Relaxed structures: RuCoNiSi6

Shear strain was applied to RuCoNiSi6 between [100] and [001]. The strain is the decrease of the right angle between them, in hundredths of a radian. Indices refer to the conventional cell of the ordered crystal (Imm2). Only the atoms relaxed in the strained cells.

RuCoNiSi6 (Imm2), +1.5% shear strain between [100] and [001], relaxed in LDA (VASP):
{"group": "Cm", "cell": {"a": 11.989, "b": 5.502, "c": 3.771, "beta": 107.47}, "sites": [["Co", "2a", 0.0034, 0, 0.0038], ["Ni", "2a", 0.1638, 0.5, 0.6622], ["Ru", "2a", 0.3325, 0, 0.3338], ["Si", "4b", 0.0032, 0.2389, 0.5038], ["Si", "4b", 0.1612, 0.2558, 0.1595], ["Si", "4b", 0.3358, 0.2715, 0.8368]]}

RuCoNiSi6 (Imm2), +3% shear strain between [100] and [001], relaxed in LDA (VASP):
{"group": "Cm", "cell": {"a": 11.935, "b": 5.502, "c": 3.771, "beta": 106.69}, "sites": [["Co", "2a", 0.0034, 0, 0.0041], ["Ni", "2a", 0.1638, 0.5, 0.6607], ["Ru", "2a", 0.3325, 0, 0.335], ["Si", "4b", 0.0031, 0.239, 0.5044], ["Si", "4b", 0.1611, 0.2558, 0.1579], ["Si", "4b", 0.3358, 0.2715, 0.8378]]}

RuCoNiSi6 (Imm2), +4.5% shear strain between [100] and [001], relaxed in LDA (VASP):
{"group": "Cm", "cell": {"a": 11.883, "b": 5.502, "c": 3.772, "beta": 105.91}, "sites": [["Co", "2a", 0.0034, 0, 0.0044], ["Ni", "2a", 0.1638, 0.5, 0.6591], ["Ru", "2a", 0.3325, 0, 0.3363], ["Si", "4b", 0.0031, 0.239, 0.5049], ["Si", "4b", 0.1611, 0.2558, 0.1562], ["Si", "4b", 0.3359, 0.2714, 0.8389]]}
